Computed properties of Au3CuSn4 (Pmma)

The starting structure is that of AuSn (P6_3/mmc), with 1/4 of the Au replaced by Cu in one ordered arrangement.

How was it computed?
VASP relaxed the cell in PBEsol, with PBE PAW potentials (Cu, Sn_d, Au), a 500 eV cutoff, Gaussian smearing of 0.1 eV. A copy was also relaxed with the machine-learned potential SevenNet-0.

Computing times, on virtual CPUs of a shared server
Method | k-points | One run
PBEsol (VASP) | 6×7×2 | 3.8 min on 8 CPUs
r2SCAN (VASP) | 6×7×2 | 6.4 min on 16 CPUs
SevenNet-0 | n/a | under 1 s on 1 CPU
One run is the wall time to compute the 16-atom cell from scratch, at fixed geometry with those k-points, plus any analysis of its bands, orbitals and charges, which differs between methods.

The density of states is a broadened average over interpolated bands, and can be 20% or more from the value at the Fermi level itself. The k-mesh alone can make changes of about 3% in the density of states, so its trend here is hardly resolved.

Where are the atoms?
The crystal is orthorhombic, Pmma (No. 51), with a = 5.445 Å, b = 4.232 Å, c = 14.957 Å. Its sites are Cu 2c (0, 0, 1/2); Sn 2f (1/4, 1/2, 0.0897), 2e (3/4, 0, 0.1683), 2e (1/4, 0, 0.3473), 2f (1/4, 1/2, 0.5708); Au 2a (0, 0, 0), 4j (0.000, 1/2, 0.7419).

What does the calculation predict?
Method | Formation energy (eV/atom) | Volume per atom (Å³) | Density of states within 0.4 eV of E_F (states/eV per atom)
PBEsol | −0.159 | 21.54 | 0.37
SevenNet-0 | −0.141 | 22.80 | n/a

It has no band gap in PBEsol.

What is known of its stability?
At 0 K, SevenNet-0 finds a vibration that is very soft or unstable.